Computed properties of Cu2MoSe4 (I-42m)

The starting structure is a calculated one, made by putting other elements into a structure from the Materials Project or the Crystallography Open Database and relaxing it with the learned potential PET-OMat.

How was it computed?
Our DFT code relaxed the cell in r2SCAN+rVV10, with our DFT code's soft PAW datasets, plane waves to 500 eV, Gaussian smearing of 0.02 eV. That geometry also served for the hybrid HSE06 (VASP) and the hybrid HSE12s (VASP). A copy was also relaxed with rVV10 (our DFT code).

Computing times, on virtual CPUs of a shared AMD EPYC server
Method | k-points | One run
r2SCAN+rVV10 (our DFT code) | 6×6×6 | 72 s on 1 CPU
r2SCAN+rVV10 (VASP) | 6×6×6 | not given
rVV10 (our DFT code) | 6×6×6 | 45 s on 1 CPU
r2SCAN (VASP) | 6×6×6 | not given
HSE06 (VASP) | 3×3×3 | not given
HSE12s (VASP) | 3×3×3 | not given
One run is the wall time to compute the 7-atom cell from scratch, at fixed geometry with those k-points, plus any analysis of its bands, orbitals and charges, which differs between methods. Semilocal runs correct the energies, forces and stresses of HSE06 (VASP) and HSE12s (VASP) for a coarse k-mesh, and a single run's time leaves them out.

HSE12s is a refit of the screened hybrid HSE06, with more exact exchange of half the range. The HSE06 k-mesh is coarse, which can put its gap about 0.05 eV off.

Where are the atoms?
The crystal is tetragonal (I-42m). Its primitive cell in POSCAR format:
Cu2MoSe4
1.0
-2.7508 2.7508 5.3661
2.7508 -2.7508 5.3661
2.7508 2.7508 -5.3661
Cu Se Mo
2 4 1
Direct
0 0.5 0.5
0.5 0 0.5
0.8867 0.3751 0
0.6249 0.6249 0.5116
0.3751 0.8867 0
0.1133 0.1133 0.4884
0 0 0

What is known of its stability?
At 0 K, rVV10 finds no imaginary vibration at the zone centre.

What does the calculation predict?
Property | r2SCAN+rVV10 | HSE06 | rVV10 | HSE12s
Band gap (eV) | 1.00 | 1.56 | 0.79 | 1.50
Formation energy (eV/atom) | −0.394 | n/a | −0.300 | n/a
Volume per atom (Å³) | 23.20 | n/a | 23.94 | n/a
Bulk modulus (GPa) | n/a | n/a | 30 | n/a
Harmonic-mean electron mass (m_e) | 1.215 | 1.167 | 1.148 | 1.169
Harmonic-mean hole mass (m_e) | 0.72 | 0.66 | 0.71 | 0.65
Shear modulus (GPa) | n/a | n/a | 18 | n/a
Highest TO phonon at Γ (cm⁻¹) | n/a | n/a | 314 | n/a

In r2SCAN+rVV10 the gap is indirect; the valence edge is mainly Se p and Cu d; the conduction edge is mainly Mo d.